Relaxed structures: AgCu2Sn

In AgCu2Sn, every Cu atom was replaced by Co, Pd or Au. Each began in the structure of AgCu2Sn, and the atoms and the lattice relaxed within its symmetry.

AgPd2Sn (F-43m), held on the lattice of AgCu2Sn, relaxed in PBEsol (Quantum ESPRESSO):
{"group": "F-43m", "cell": {"a": 6.275}, "sites": [["Ag", "4c", 0.25, 0.25, 0.25], ["Pd", "4b", 0, 0, 0.5], ["Pd", "4d", 0.25, 0.25, 0.75], ["Sn", "4a", 0, 0, 0]]}
